Orthorhombic Li2TaNbS6 from first principles

This crystal was derived from Cu2TaNbS6 (Pmc21; itself made from CuTaS3 by substitution) by replacing Cu by Li.

The geometry is from PBE (VASP, 520 eV cutoff) under symmetry constraints. Single-point runs followed with the hybrid HSE06 (VASP). Values from the machine-learned potential MACE-MPA-0 follow a separate relaxation.

Computing times, on virtual CPUs of a shared server
Method | k-points | One run
PBE (VASP) | 6×2×2 | 3 min on 4 CPUs
HSE06 (VASP) | 3×1×1 | 4.9 min on 2 CPUs
MACE-MPA-0 | n/a | under 1 s on 1 CPU
One run is the wall time to compute the 20-atom cell from scratch, at fixed geometry with those k-points, plus any analysis of its bands, orbitals and charges, which differs between methods.

An atom moved by 1.2 Å as the cell relaxed, so its bonds may not be those that it was built with. The cell's proportions changed by 58% as it relaxed. The formation energy's elemental references include the S8 molecule.

The crystal is orthorhombic (Pmc21). Its primitive cell in POSCAR format:
Li2TaNbS6
1.0
0 3.4667 0
15.4006 0 0
0 0 -7.8513
S Li Nb Ta
12 4 2 2
Direct
0 0.3288 0.3994
0.5 0.5011 0.6095
0 0.001 0.3889
0.5 0.4989 0.1095
0 0.3283 0.8322
0.5 0.1733 0.1682
0 0.6717 0.3322
0.5 0.8267 0.6682
0 0.6712 0.8994
0.5 0.8284 0.1018
0.5 0.1716 0.6018
0 0.999 0.8889
0 0.4983 0.8559
0.5 0.9966 0.6425
0 0.5017 0.3559
0.5 0.0034 0.1425
0.5 0.6464 0.1232
0.5 0.3536 0.6232
0 0.8511 0.8784
0 0.1489 0.3784

Method | Band gap (eV) | Formation energy (eV/atom) | Volume per atom (Å³) | Bulk modulus (GPa)
PBE | 0.60 | −1.038 | 20.96 | n/a
HSE06 | 1.44 | n/a | n/a | n/a
MACE-MPA-0 | n/a | −1.030 | 20.60 | 30

In PBE the gap is direct; the valence edge is mainly S p; the conduction edge is mainly Nb d and S p.

At 0 K, MACE-MPA-0 finds no imaginary vibration in a supercell of 80 atoms.